Crystal record: PbLa2O4 (Fd-3m)

This crystal was modelled from BaLa2O4 (Fd-3m) by replacing Ba by Pb.

Method
The geometry is from HSE06 (VASP, 520 eV cutoff) under symmetry constraints. Single-point runs followed with the hybrid DD-RSH-CAM (VASP). Values from r2SCAN (VASP) and the machine-learned potential MACE-MPA-0 follow a separate relaxation.

Computing times, on virtual CPUs of a shared Intel Xeon server
Method | k-points | One run
HSE06 (VASP) | 2×2×2 | 5.2 min on 12 CPUs
r2SCAN (VASP) | 5×5×5 | 14 min on 2 CPUs
DD-RSH-CAM (VASP) | 3×3×3 | 7.8 min on 16 CPUs
HSE06+BSE (VASP) | 4×4×4 | 38 min on 16 CPUs
MACE-MPA-0 | n/a | under 1 s on 1 CPU
One run is the wall time to compute the 14-atom cell from scratch, at fixed geometry with those k-points, plus any analysis of its bands, orbitals and charges, which differs between methods. One run of DD-RSH-CAM (VASP) leaves out the run for its permittivity. Semilocal runs correct the energies, forces and stresses of HSE06 (VASP) for a coarse k-mesh, and a single run's time leaves them out. The time of a method with +BSE in its name includes its semilocal bands and screening, but not the run whose gap it borrows.

Spin-orbit coupling is left out of the properties listed below, though the crystal holds Pb. DD-RSH-CAM is a range-separated dielectric-dependent hybrid on PBE, with full exact exchange at short range and a share 1/ε∞ at long range. Its range is here the published mean, and isn't fitted. By the cell's electronic permittivity in PBEsol, 1/ε∞ is 20.8%. The HSE06 k-mesh is coarse, which can put its gap about 0.05 eV off.

Structure
{"space_group": "Fd-3m (No. 227, origin choice 1)", "abc_angstrom": [10.319, 10.319, 10.319], "angles": [90, 90, 90], "sites": [["O", "32e", 0.11, 0.11, 0.39], ["Pb", "8a", 0, 0, 0], ["La", "16d", 0.125, 0.125, 0.625]]}

La has 6 O at 2.43 Å; Pb has 4 O at 2.50 Å.

Properties
Property | Method and value
Band gap (eV) | HSE06 gives 3.83, r2SCAN gives 3.15, DD-RSH-CAM gives 4.51
Formation energy (eV/atom) | HSE06 gives −2.746, r2SCAN gives −2.906, MACE-MPA-0 gives −2.801
Volume per atom (Å³) | HSE06 gives 19.62, r2SCAN gives 19.71, MACE-MPA-0 gives 19.95
Bulk modulus (GPa) | MACE-MPA-0 gives 71
Harmonic-mean electron mass (m_e) | r2SCAN gives 1.133
Harmonic-mean hole mass (m_e) | r2SCAN gives 1.04

In HSE06 the gap is indirect; the valence edge is mainly O p. mBJ in the program VASP has no result, as it failed a test of convergence.

Stability
At 0 K, MACE-MPA-0 finds no imaginary vibration at the zone centre.